Relaxed structures: Y2O3

In Y2O3, every Y atom was replaced by Sc, La or Gd. Each began in the structure of Y2O3, and the atoms and the lattice relaxed within its symmetry.

La2O3 (P-3m1), held on the lattice of Y2O3, relaxed in PBE (VASP):
{"group": "P-3m1", "cell": {"a": 3.67, "c": 5.898}, "sites": [["La", "2d", "1/3", "2/3", 0.2386], ["O", "1a", 0, 0, 0], ["O", "2d", "1/3", "2/3", 0.6403]]}
